Crystal record: Be8Cu2MgCd (P-4m2)

This crystal was built from Be4CuCd (F-43m; itself made from MgBe4Cu by substitution) by making a 1 + 1 superlattice of Cd and Mg (001) planes.

How was it computed?
PBE: plane-wave DFT (our DFT code), gave the structure
SevenNet-0: machine-learned potential, relaxed for itself

Computing times, on virtual CPUs of a shared Intel Xeon (Granite Rapids) server
Method | k-points | One run
PBE (our DFT code) | 7×7×5 | 41 s on 1 CPU
SCAN (VASP) | 7×7×5 | not given
SevenNet-0 | n/a | under 1 s on 1 CPU
One run is the wall time to compute the 12-atom cell from scratch, at fixed geometry with those k-points, plus any analysis of its bands, orbitals and charges, which differs between methods.

The density of states is a broadened average over interpolated bands, and can be 20% or more from the value at the Fermi level itself. The orbitals' densities at the program's own Fermi level add up to more than the PBE density of states. Two such values in three are over 10% too low, and some by half.

Where are the atoms?
The crystal is tetragonal, P-4m2 (No. 115), with a = 4.433 Å, c = 6.328 Å. Its sites are Be 4k (0.251, 1/2, 0.123), 4j (0, 0.245, 0.375); Cu 2g (1/2, 0, 0.239); Mg 1a (0, 0, 0); Cd 1c (1/2, 1/2, 1/2).

What is known of its stability?
At 0 K, SevenNet-0 finds no imaginary vibration in a supercell of 48 atoms. In PBE it is unstable against its elements.

What does the calculation predict?
Property | Method and value
Formation energy (eV/atom) | PBE gives 0.023, SevenNet-0 gives −0.006
Volume per atom (Å³) | PBE gives 10.36, SevenNet-0 gives 10.33
Bulk modulus (GPa) | SevenNet-0 gives 120
Density of states within 0.4 eV of E_F (states/eV per atom) | PBE gives 0.19

It has no band gap in PBE.